Relaxed structures: SnGe2O6

In SnGe2O6, every Sn atom was replaced by Ti, Zr or Hf. Each began in the structure of SnGe2O6, and the atoms and the lattice relaxed within its symmetry.

TiGe2O6 (C222), unstable to distortion according to a learned potential, relaxed in LDA (VASP):
{"group": "C222", "cell": {"a": 5.371, "b": 9.662, "c": 6.018}, "sites": [["Ge", "4k", 0.25, 0.25, 0.8393], ["O", "4g", 0, 0.1977, 0], ["O", "8l", 0.1874, 0.3919, 0.6733], ["Ti", "2c", 0, 0.5, 0.5]]}

ZrGe2O6 (C222), unstable to distortion according to a learned potential, relaxed in LDA (VASP):
{"group": "C222", "cell": {"a": 5.409, "b": 10.178, "c": 6.215}, "sites": [["Ge", "4k", 0.25, 0.25, 0.8431], ["O", "4g", 0, 0.2036, 0], ["O", "8l", 0.1923, 0.3856, 0.6835], ["Zr", "2c", 0, 0.5, 0.5]]}

TiGe2O6 (C222), held on the lattice of SnGe2O6, relaxed in LDA (VASP):
{"group": "C222", "cell": {"a": 5.448, "b": 9.704, "c": 6.103}, "sites": [["Ge", "4k", 0.25, 0.25, 0.8399], ["O", "4g", 0, 0.2013, 0], ["O", "8l", 0.1824, 0.3908, 0.6738], ["Ti", "2c", 0, 0.5, 0.5]]}
